Computed properties of Ta2MoRu3Si3 (Amm2)

This crystal was derived from Zr2MoRu3Si3 (Amm2; itself made from ZrRuSi by substitution) by replacing Zr by Ta.

Method
r2SCAN: meta-GGA DFT (VASP), gave the structure
PBEsol: plane-wave DFT (Quantum ESPRESSO), relaxed for itself
PET-OMAD-S: machine-learned potential, relaxed for itself
PBE: plane-wave DFT (GPAW), at the r2SCAN geometry

Computing times, on virtual CPUs of a shared server
Method | k-points | One run
r2SCAN (VASP) | 8×5×5 | not given
r2SCAN (GPAW) | 8×5×5 | 4 min on 8 CPUs
PBEsol (Quantum ESPRESSO) | 8×5×5 | not given
PBE (GPAW) | 8×5×5 | 2 min on 6 CPUs
rSCAN (Quantum ESPRESSO) | 8×5×5 | not given
PET-OMAD-S | n/a | under 1 s on 1 CPU
One run is the wall time to compute the 9-atom cell from scratch, at fixed geometry with those k-points, plus any analysis of its bands, orbitals and charges, which differs between methods.

The density of states is a broadened average over interpolated bands, and can be 20% or more from the value at the Fermi level itself. A review of the runs doubts the density of states, as the average over energy may be far from the value at the Fermi level itself, and can even change the other way.

Structure
The crystal is orthorhombic (Amm2). Its primitive cell in POSCAR format:
Ta2MoRu3Si3
1.0
3.7535 0 0
0 5.3852 3.2045
0 -5.3852 3.2045
Si Ta Mo Ru
3 2 1 3
Direct
0.5 0.9837 0.9837
0 0.3443 0.6643
0 0.6643 0.3443
0.5 0.4249 0.007
0.5 0.007 0.4249
0.5 0.5823 0.5823
0 0.0051 0.749
0 0.749 0.0051
0 0.2393 0.2393

Properties
Method | Formation energy (eV/atom) | Volume per atom (Å³) | Bulk modulus (GPa) | Density of states at E_F (states/eV per atom)
r2SCAN | −0.576 | 14.39 | n/a | 0.59
PBEsol | −0.585 | 14.19 | n/a | 0.67
PET-OMAD-S | −0.609 | 14.16 | 246 | n/a
PBE | n/a | n/a | n/a | 0.68

It has no band gap in r2SCAN, and the states at the Fermi level are mainly Ru d, Mo d and Ta d.

Stability
At 0 K, PET-OMAD-S finds no imaginary vibration in a supercell of 72 atoms.